Orthorhombic Ca3Mn2CoRu3P6 from first principles

Ca3Mn2CoRu3P6 was built from CaMnRuP2 (I-4m2) by replacing 33.3% of the Mn by Co in an ordered pattern.

How was it computed?
VASP relaxed the cell in PBEsol, with PBE PAW potentials (P, Ca_sv, Mn_pv, Co, Ru_pv), a 500 eV cutoff, Gaussian smearing of 0.1 eV. A copy was also relaxed with the machine-learned potential PET-OMat-S.

Computing times, on virtual CPUs of a shared Intel Xeon server
Method | k-points | One run
PBEsol (VASP) | 6×6×6 | 2.6 min on 8 CPUs
r2SCAN (VASP) | 6×6×6 | 5 min on 12 CPUs
PET-OMat-S | n/a | under 1 s on 1 CPU
One run is the wall time to compute the 15-atom cell from scratch, at fixed geometry with those k-points, plus any analysis of its bands, orbitals and charges, which differs between methods.

The properties listed below are for a state with no moment on Co or Mn. The formation energy's elemental references include antiferromagnetic fcc Mn and orthorhombic P. The density of states is a broadened average over interpolated bands, and can be 20% or more from the value at the Fermi level itself.

Where are the atoms?
The crystal is orthorhombic (F222). Its primitive cell in extended XYZ format, in Å:
15
Lattice="-1.9685 -1.9685 -4.8283 1.9685 1.9685 -4.8283 3.9334 -7.8703 0" pbc="T T T"
P 3.898 -3.935 -6.11
P 0.036 0.001 -6.11
P -0.001 -3.936 -6.12
P -0.001 -0.036 -3.547
P -0.001 -3.936 -3.536
P 3.935 -3.898 -3.547
Ca 5.897 -5.897 -4.828
Ca 1.967 -1.967 -4.828
Ca 1.971 -5.908 -4.828
Co 3.934 -5.902 -2.414
Mn 0.005 -1.973 -2.414
Mn 1.961 -3.93 -7.243
Ru 3.934 -5.902 -7.243
Ru -0.014 -1.954 -7.243
Ru 1.98 -3.949 -2.414

What does the calculation predict?
Property | Method and value
Formation energy (eV/atom) | PBEsol gives −0.912, PET-OMat-S gives −0.860
Volume per atom (Å³) | PBEsol gives 14.96, PET-OMat-S gives 15.60
Bulk modulus (GPa) | PET-OMat-S gives 84
Density of states within 0.4 eV of E_F (states/eV per atom) | PBEsol gives 0.56

It has no band gap in PBEsol, and the states at the Fermi level are mainly Mn d and Ru d.

What is known of its stability?
At 0 K, PET-OMat-S finds no imaginary vibration in a supercell of 60 atoms. Its PBEsol energy of mixing from CaMnRuP2 and CaCoRuP2 in the I-4m2 structure is −13 meV/atom.